Crystal record: TaAsS (P21/c)

TaAsS was derived from TaNO (P21/c) by replacing N by As, then replacing O by S.

How was it computed?
We optimised the atoms and lattice with plane-wave PBEsol, keeping the symmetry. For comparison we relaxed it with the hybrid HSE06 and the machine-learned potential SevenNet-0.

Computing times, on virtual CPUs of a shared AMD EPYC server
Method | k-points | One run
PBEsol | 6×6×7 | 89 s on 1 CPU
r2SCAN | 6×6×7 | 88 s on 1 CPU
HSE06 | 6×6×7 | 73 s on 12 CPUs
SevenNet-0 | n/a | under 1 s on 1 CPU
One run is the wall time to compute the 12-atom cell from scratch, at fixed geometry with those k-points, plus any analysis of its bands, orbitals and charges, which differs between methods.

The formation energy's elemental references include the S8 molecule. HSE06 tends to make a metal's bands too wide and its moments too large, so a GGA is often nearer to measurement. The density of states is a broadened average over interpolated bands, and can be 20% or more from the value at the Fermi level itself.

What does the calculation predict?
Property | PBEsol | HSE06 | SevenNet-0
Formation energy (eV/atom) | −0.549 | −0.562 | −0.616
Volume per atom (Å³) | 17.81 | 18.49 | 17.78
Bulk modulus (GPa) | 87 | n/a | 109
Density of states within 0.4 eV of E_F (states/eV per atom) | 0.55 | 0.42 | n/a
Shear modulus (GPa) | 34 | n/a | 23
Debye temperature from elasticity (K) | 248 | n/a | 205

It has no band gap in PBEsol, and the states at the Fermi level are mainly Ta d. It has none in HSE06 either.

What is known of its stability?
At 0 K, PBEsol finds no imaginary vibration at the zone centre, though r2SCAN in a DFT program finds it unstable against strain.

Where are the atoms?
The crystal is monoclinic (P21/c). Its primitive cell in extended XYZ format, in Å:
12
Lattice="6.2194 0 0.3861 0 6.4754 0 -0.7289 0 5.2619" pbc="T T T"
As 0.177 4.691 2.627
As 5.314 1.784 3.021
As 5.678 1.453 0.39
As -0.188 5.022 5.258
S 2.002 0.618 4.055
S 3.488 5.858 1.593
S 3.124 3.855 4.224
S 2.367 2.62 1.424
Ta 1.284 0.47 1.724
Ta 4.207 6.006 3.924
Ta 4.571 3.707 1.293
Ta 0.919 2.768 4.355